Crystal record: Ta2PbSi (Pmn21)

This crystal was modelled from Zr2PbSi (Pmn21; itself made from TiSi by substitution) by replacing Zr by Ta.

Method
The geometry is from PBE (VASP, 450 eV cutoff) under symmetry constraints.

Computing times, on virtual CPUs of a shared server
Method | k-points | One run
PBE (VASP) | 9×5×6 | 3.6 min on 2 CPUs
One run is the wall time to compute the 8-atom cell from scratch, at fixed geometry with those k-points, plus any analysis of its bands, orbitals and charges, which differs between methods.

A machine-learned potential finds that this structure, once disturbed, distorts and gains at least 10 meV per atom. The density of states is a broadened average over interpolated bands, and can be 20% or more from the value at the Fermi level itself.

Structure
The crystal is orthorhombic (Pmn21). Its primitive cell in extended XYZ format, in Å:
8
Lattice="3.615 0 0 0 7.4766 0 0 0 5.8899" pbc="T T T"
Si 1.807 2.537 1.072
Si 0 4.939 4.017
Ta 0 1.203 2.101
Ta 1.807 3.261 3.626
Ta 1.807 6.274 5.046
Ta 0 4.216 0.681
Pb 0 1.188 4.981
Pb 1.807 6.289 2.036

Properties
Formation energy (eV/atom): PBE gives 0.379
Volume per atom (Å³): PBE gives 19.90
Density of states at E_F (states/eV per atom): PBE gives 0.53

It has no band gap in PBE, and the states at the Fermi level are mainly Ta d. The machine-learned potential PET-OMat-S has no result, as it relaxes the crystal to another structure.

Stability
In PBE it is unstable against its elements.